Relaxed structures: Pt5S4Se3Te3

In Pt5S4Se3Te3, one S atom in 8 (site 4 of 4) was replaced by P, Cl or As. All runs used one cell of 30 atoms, in which the atoms and the lattice relaxed.

Pt5S4Se3Te3 (P1), relaxed in HSE06+D3(BJ):
30
Lattice="5.8616 1.864 -0.4816 -0.0004 7.4565 -0.0004 3.8368 -1.8649 13.123" pbc="T T T"
Te 4.169 3.729 -0.208
Te 4.169 7.458 -0.208
Te 5.972 1.863 2.104
Te 5.972 5.591 2.104
Pt 4.172 3.728 2.411
Pt 4.171 7.456 2.411
Se 2.522 1.864 2.698
Se 2.522 5.592 2.698
S 4.176 3.729 4.805
S 4.176 7.457 4.805
S 7.097 1.862 5.114
S 7.097 5.59 5.114
Pt 2.703 1.863 5.197
Pt 2.702 5.591 5.197
Pt 7.064 1.864 7.483
Pt 7.064 5.592 7.482
Te 5.27 0.001 7.701
Se 2.865 1.862 7.694
Te 5.269 3.73 7.7
Se 2.865 5.59 7.694
S 6.96 1.865 9.88
S 6.96 5.593 9.879
Pt 5.457 -0.001 10.299
Pt 5.456 3.727 10.298
Se 3.843 1.862 10.605
Se 3.843 5.59 10.604
S 5.503 -0.001 12.748
S 5.503 3.727 12.748
Pt 3.952 1.864 13.082
Pt 3.952 5.593 13.082

P substituting for S (site 4 of 4) in Pt5S4Se3Te3 (P1), 1 in 8, relaxed in r2SCAN+D3(BJ):
30
Lattice="6.0605 1.895 -0.3572 0.0206 7.519 0.0157 4.2612 -1.8415 13.5139" pbc="T T T"
Te 4.349 3.77 -0.082
Te 4.226 7.579 -0.069
Te 6.182 1.896 2.248
Te 6.185 5.669 2.246
Pt 4.363 3.782 2.567
Pt 4.353 7.55 2.575
Se 2.68 1.911 2.884
Se 2.694 5.659 2.898
S 4.424 3.777 4.982
S 4.433 7.535 4.976
Pt 2.937 1.9 5.398
S 7.525 1.92 5.45
Pt 2.948 5.658 5.407
S 7.537 5.674 5.46
Pt 7.51 1.917 7.833
Pt 7.524 5.67 7.841
Se 3.159 1.89 7.925
Se 3.156 5.659 7.933
Te 5.679 0.039 7.973
Te 5.701 3.798 8.042
S 7.409 1.91 10.247
S 7.419 5.668 10.253
Pt 5.89 0.025 10.66
Pt 5.891 3.79 10.665
Se 4.274 1.899 10.998
Se 4.28 5.686 10.997
P 5.899 0.003 13.074
S 5.935 3.784 13.131
Pt 4.388 1.913 13.474
Pt 4.395 5.679 13.481

P substituting for S (site 4 of 4) in Pt5S4Se3Te3 (P1), 1 in 8, relaxed in rVV10:
30
Lattice="6.1939 1.9318 -0.3852 0.0189 7.671 0.0125 4.3082 -1.8859 13.7338" pbc="T T T"
Te 4.438 3.845 -0.105
Te 4.32 7.724 -0.09
Te 6.329 1.932 2.277
Te 6.331 5.781 2.274
Pt 4.467 3.855 2.601
Pt 4.457 7.698 2.609
Se 2.744 1.945 2.912
Se 2.756 5.771 2.924
S 4.506 3.85 5.065
S 4.514 7.684 5.061
Pt 2.985 1.936 5.483
S 7.673 1.954 5.51
Pt 2.995 5.768 5.49
S 7.683 5.784 5.518
Pt 7.641 1.95 7.941
Pt 7.653 5.78 7.947
Te 5.77 0.034 8.076
Se 3.196 1.927 8.069
Te 5.79 3.868 8.144
Se 3.194 5.771 8.075
S 7.532 1.941 10.404
S 7.54 5.78 10.408
Pt 5.973 0.021 10.822
Pt 5.978 3.861 10.822
Se 4.316 1.934 11.155
Se 4.32 5.792 11.153
P 5.956 -0.001 13.275
S 6.013 3.854 13.339
Pt 4.432 1.942 13.689
Pt 4.438 5.789 13.695

P substituting for S (site 4 of 4) in Pt5S4Se3Te3 (P1), 1 in 8, relaxed in HSE06+D3(BJ):
30
Lattice="5.8184 1.8732 -0.4945 0.0137 7.4492 0.0097 3.7671 -1.8368 13.1268" pbc="T T T"
Te 4.121 3.725 -0.213
Te 4.016 7.509 -0.201
Te 5.918 1.876 2.08
Te 5.917 5.611 2.072
Pt 4.125 3.74 2.409
Pt 4.113 7.473 2.414
Se 2.472 1.885 2.693
Se 2.484 5.599 2.713
S 4.149 3.735 4.802
S 4.153 7.461 4.79
S 7.027 1.889 5.11
S 7.035 5.611 5.116
Pt 2.671 1.876 5.198
Pt 2.68 5.599 5.206
Pt 7.011 1.889 7.482
Pt 7.021 5.606 7.486
Te 5.213 0.026 7.666
Se 2.858 1.867 7.7
Te 5.228 3.751 7.717
Se 2.853 5.601 7.705
S 6.911 1.885 9.883
S 6.918 5.605 9.885
Pt 5.41 0.016 10.306
Pt 5.408 3.744 10.313
Se 3.804 1.869 10.637
Se 3.808 5.623 10.634
P 5.413 -0.009 12.714
S 5.423 3.735 12.759
Pt 3.887 1.888 13.086
Pt 3.896 5.609 13.093

Cl substituting for S (site 4 of 4) in Pt5S4Se3Te3 (P1), 1 in 8, relaxed in r2SCAN+D3(BJ):
30
Lattice="6.2604 1.8726 -0.2839 -0.001 7.4929 -0.0025 4.5788 -1.8782 13.5801" pbc="T T T"
Pt 0.142 3.819 -0.002
Te 4.617 3.772 -0.005
Te 4.53 7.461 -0.002
Te 6.439 1.857 2.343
Te 6.451 5.626 2.362
Pt 4.609 3.744 2.647
Pt 4.588 7.486 2.632
Se 2.911 1.872 2.937
Se 2.908 5.612 2.923
S 4.601 3.745 5.063
S 4.605 7.488 5.075
Pt 3.105 1.873 5.446
Pt 3.098 5.612 5.438
S 7.868 1.871 5.511
S 7.865 5.611 5.509
Pt 7.766 1.865 7.881
Pt 7.763 5.621 7.877
Te 5.915 0 8.037
Se 3.221 1.874 7.979
Se 3.231 5.612 7.963
Te 5.926 3.741 8.071
S 7.664 1.863 10.284
S 7.659 5.63 10.281
Pt 6.157 0 10.637
Pt 6.156 3.748 10.695
Se 4.529 5.625 11.041
Se 4.539 1.866 11.067
S 6.283 3.77 13.168
Cl 6.5 -0.023 13.276
Pt 4.669 5.54 13.552

Cl substituting for S (site 4 of 4) in Pt5S4Se3Te3 (P1), 1 in 8, relaxed in rVV10:
30
Lattice="6.2994 1.9163 -0.3616 0.0002 7.664 -0.0011 4.4443 -1.9178 13.7284" pbc="T T T"
Te 4.61 3.861 -0.085
Te 4.508 7.628 -0.081
Pt 0.129 3.907 -0.004
Te 6.464 1.899 2.318
Te 6.476 5.756 2.337
Pt 4.597 3.83 2.626
Pt 4.577 7.659 2.612
Se 2.864 1.916 2.925
Se 2.86 5.744 2.906
S 4.576 3.833 5.091
S 4.58 7.661 5.108
Pt 3.054 1.918 5.49
S 7.828 1.917 5.495
Pt 3.046 5.741 5.481
S 7.825 5.742 5.493
Pt 7.727 1.911 7.913
Pt 7.723 5.752 7.908
Te 5.841 0.004 8.066
Se 3.175 1.918 8.079
Te 5.853 3.831 8.112
Se 3.187 5.739 8.063
S 7.624 1.906 10.366
S 7.618 5.764 10.364
Pt 6.084 0.003 10.727
Pt 6.081 3.837 10.789
Se 4.417 5.759 11.133
Se 4.429 1.91 11.158
S 6.173 3.861 13.319
Cl 6.415 -0.022 13.439
Pt 4.519 5.667 13.699

Cl substituting for S (site 4 of 4) in Pt5S4Se3Te3 (P1), 1 in 8, relaxed in HSE06+D3(BJ):
30
Lattice="5.9265 1.8613 -0.4717 -0.0008 7.4479 -0.0005 3.9067 -1.8634 13.1529" pbc="T T T"
Te 4.299 3.755 -0.192
Te 4.214 7.412 -0.188
Pt 0.146 3.79 -0.004
Te 6.056 1.847 2.123
Te 6.07 5.589 2.141
Pt 4.256 3.722 2.439
Pt 4.244 7.44 2.429
Se 2.597 1.862 2.737
Se 2.592 5.585 2.714
S 4.227 3.725 4.835
S 4.231 7.445 4.855
S 7.193 1.861 5.121
S 7.192 5.579 5.121
Pt 2.748 1.864 5.227
Pt 2.74 5.579 5.216
Pt 7.109 1.857 7.48
Pt 7.105 5.588 7.478
Te 5.293 0.005 7.653
Se 2.855 1.863 7.733
Te 5.301 3.723 7.71
Se 2.865 5.576 7.716
S 7.008 1.852 9.871
S 7.002 5.601 9.869
Pt 5.517 0.003 10.24
Pt 5.52 3.729 10.305
Se 3.905 5.591 10.634
Se 3.915 1.86 10.659
S 5.6 3.753 12.769
Cl 5.76 -0.021 12.864
Pt 3.999 5.517 13.126

As substituting for S (site 4 of 4) in Pt5S4Se3Te3 (P1), 1 in 8, relaxed in r2SCAN+D3(BJ):
30
Lattice="6.101 1.8958 -0.3469 0.0191 7.5258 0.0147 4.3141 -1.8456 13.5469" pbc="T T T"
Te 4.418 3.777 -0.068
Te 4.239 7.581 -0.052
Te 6.211 1.888 2.271
Te 6.213 5.683 2.269
Pt 4.397 3.784 2.582
Pt 4.371 7.556 2.592
Se 2.703 1.915 2.896
Se 2.716 5.659 2.91
S 4.443 3.78 4.998
S 4.449 7.541 4.991
Pt 2.956 1.902 5.411
Pt 2.965 5.661 5.418
S 7.584 1.92 5.467
S 7.595 5.677 5.477
Pt 7.565 1.918 7.848
Se 3.176 1.891 7.939
Se 3.17 5.664 7.944
Pt 7.578 5.672 7.856
Te 5.729 0.037 7.979
Te 5.755 3.799 8.069
S 7.472 1.91 10.257
S 7.481 5.671 10.263
Pt 5.966 0.022 10.658
Pt 5.956 3.791 10.692
Se 4.35 1.893 11.039
Se 4.352 5.695 11.037
As 6.071 -0.007 13.166
S 5.985 3.786 13.165
Pt 4.433 1.949 13.52
Pt 4.434 5.647 13.528

As substituting for S (site 4 of 4) in Pt5S4Se3Te3 (P1), 1 in 8, relaxed in rVV10:
30
Lattice="6.2274 1.9327 -0.3813 0.0164 7.6816 0.0106 4.3428 -1.8932 13.7592" pbc="T T T"
Te 4.503 3.854 -0.097
Te 4.317 7.73 -0.078
Te 6.349 1.922 2.295
Te 6.35 5.797 2.29
Pt 4.494 3.858 2.61
Pt 4.466 7.706 2.621
Se 2.76 1.949 2.918
Se 2.77 5.772 2.931
S 4.515 3.853 5.076
S 4.519 7.693 5.07
Pt 2.994 1.937 5.492
S 7.716 1.953 5.517
Pt 3.002 5.773 5.497
S 7.725 5.787 5.524
Pt 7.679 1.95 7.945
Pt 7.689 5.783 7.951
Te 5.804 0.03 8.068
Se 3.202 1.928 8.079
Se 3.197 5.777 8.081
Te 5.826 3.869 8.16
S 7.577 1.941 10.403
S 7.583 5.784 10.406
Pt 6.034 0.016 10.805
Pt 6.024 3.862 10.839
Se 4.377 1.926 11.189
Se 4.377 5.804 11.185
As 6.123 -0.015 13.366
S 6.04 3.856 13.365
Pt 4.456 1.982 13.728
Pt 4.454 5.753 13.734

As substituting for S (site 4 of 4) in Pt5S4Se3Te3 (P1), 1 in 8, relaxed in HSE06+D3(BJ):
30
Lattice="5.8527 1.8737 -0.4884 0.0111 7.4593 0.0071 3.8086 -1.8455 13.1545" pbc="T T T"
Te 4.177 3.733 -0.205
Te 4.028 7.501 -0.188
Te 5.942 1.867 2.096
Te 5.941 5.622 2.088
Pt 4.152 3.742 2.419
Pt 4.129 7.478 2.427
Se 2.493 1.887 2.707
Se 2.5 5.601 2.724
S 4.167 3.737 4.813
S 4.167 7.469 4.8
S 7.082 1.887 5.127
S 7.089 5.612 5.132
Pt 2.691 1.876 5.212
Pt 2.697 5.603 5.217
Pt 7.061 1.888 7.496
Pt 7.069 5.609 7.499
Te 5.257 0.022 7.661
Se 2.879 1.868 7.717
Te 5.274 3.752 7.735
Se 2.87 5.607 7.717
S 6.958 1.883 9.892
S 6.963 5.61 9.893
Pt 5.465 0.012 10.293
Pt 5.457 3.746 10.331
Se 3.859 1.866 10.662
Se 3.861 5.629 10.66
As 5.532 -0.012 12.787
S 5.459 3.736 12.784
Pt 3.912 1.92 13.12
Pt 3.914 5.576 13.128
